Relaxed structures: BP

One point defect at a time was put into a sheet of BP: B vacancy; P vacancy; B-on-P antisite. The perfect cell has 32 atoms. Its lattice was held, and the atoms relaxed.

A sheet of BP, relaxed in PBE (GPAW):
32
Lattice="12.8609 0 0 -6.4304 11.1378 0 0 0 13" pbc="T T F"
B 0 0 6.5
B 3.215 0 6.5
B 6.43 0 6.5
B 9.646 0 6.5
P 0 1.856 6.5
P 3.215 1.856 6.5
P 6.43 1.856 6.5
P 9.646 1.856 6.5
B -1.608 2.784 6.5
B 1.608 2.784 6.5
B 4.823 2.784 6.5
B 8.038 2.784 6.5
P -1.608 4.641 6.5
P 1.608 4.641 6.5
P 4.823 4.641 6.5
P 8.038 4.641 6.5
B -3.215 5.569 6.5
B 0 5.569 6.5
B 3.215 5.569 6.5
B 6.43 5.569 6.5
P -3.215 7.425 6.5
P 0 7.425 6.5
P 3.215 7.425 6.5
P 6.43 7.425 6.5
B -4.823 8.353 6.5
B -1.608 8.353 6.5
B 1.608 8.353 6.5
B 4.823 8.353 6.5
P -4.823 10.21 6.5
P -1.608 10.21 6.5
P 1.608 10.21 6.5
P 4.823 10.21 6.5

A neutral B vacancy in a sheet of BP, 32-atom cell, spin-polarized, relaxed in PBE (GPAW):
31
Lattice="12.8609 0 0 -6.4304 11.1378 0 0 0 13" pbc="T T F"
P 0 1.776 6.5
P 3.208 1.852 6.5
P 6.43 1.85 6.5
P 9.653 1.852 6.5
B -1.576 2.769 6.5
B 1.576 2.769 6.5
B 4.81 2.777 6.5
B 8.051 2.777 6.5
P -1.599 4.632 6.5
P 1.599 4.632 6.5
P 4.818 4.644 6.5
P 8.043 4.644 6.5
B -3.212 5.571 6.5
B 0 5.567 6.5
B 3.212 5.571 6.5
B 6.43 5.584 6.5
P -3.218 7.437 6.5
P 0 7.425 6.5
P 3.218 7.437 6.5
P 6.43 7.433 6.5
B -4.82 8.389 6.5
B -1.609 8.354 6.5
B 1.609 8.354 6.5
B 4.82 8.389 6.5
P -4.892 10.25 6.5
P -1.619 10.207 6.5
P 1.619 10.207 6.5
P 4.892 10.25 6.5
B -3.244 11.118 6.5
B 0 11.134 6.5
B 3.244 11.118 6.5

A neutral P vacancy in a sheet of BP, 32-atom cell, spin-polarized, relaxed in PBE (GPAW):
31
Lattice="12.8609 0 0 -6.4304 11.1378 0 0 0 13" pbc="T T F"
B 3.215 0 6.5
B 6.43 0.004 6.5
B 9.645 0 6.5
B 0 0.079 6.5
P 3.157 1.857 6.5
P 6.43 1.859 6.5
P 9.703 1.857 6.5
B -1.54 2.745 6.5
B 1.54 2.745 6.5
B 4.799 2.779 6.5
B 8.062 2.779 6.5
P -1.579 4.59 6.5
P 1.579 4.59 6.5
P 4.815 4.636 6.5
P 8.046 4.636 6.5
B -3.198 5.551 6.5
B 0 5.569 6.5
B 3.198 5.551 6.5
B 6.43 5.569 6.5
P -3.217 7.424 6.5
P 0 7.418 6.5
P 3.217 7.424 6.5
P 6.43 7.435 6.5
B -4.83 8.377 6.5
B -1.611 8.351 6.5
B 1.611 8.351 6.5
B 4.83 8.377 6.5
P -1.614 10.213 6.5
P 1.614 10.213 6.5
P -4.852 10.259 6.5
P 4.852 10.259 6.5

A neutral B-on-P antisite in a sheet of BP, 32-atom cell, relaxed in PBE (GPAW):
32
Lattice="12.8609 0 0 -6.4304 11.1378 0 0 0 13" pbc="T T F"
B 3.204 0.006 6.5
B 6.43 0.006 6.5
B 9.657 0.006 6.5
B 0 0.127 6.5
B 0 1.856 6.5
P 3.166 1.877 6.5
P 6.43 1.86 6.5
P 9.694 1.877 6.5
B -1.497 2.721 6.5
B 1.497 2.721 6.5
B 4.803 2.777 6.5
B 8.058 2.777 6.5
P -1.601 4.588 6.5
P 1.601 4.588 6.5
P 4.816 4.637 6.5
P 8.045 4.637 6.5
B -3.199 5.556 6.5
B 0 5.556 6.5
B 3.199 5.556 6.5
B 6.43 5.569 6.5
P -3.218 7.424 6.5
P 0 7.409 6.5
P 3.218 7.424 6.5
P 6.43 7.434 6.5
B -4.826 8.374 6.5
B -1.613 8.35 6.5
B 1.613 8.35 6.5
B 4.826 8.374 6.5
P -4.865 10.242 6.5
P -1.622 10.218 6.5
P 1.622 10.218 6.5
P 4.865 10.242 6.5
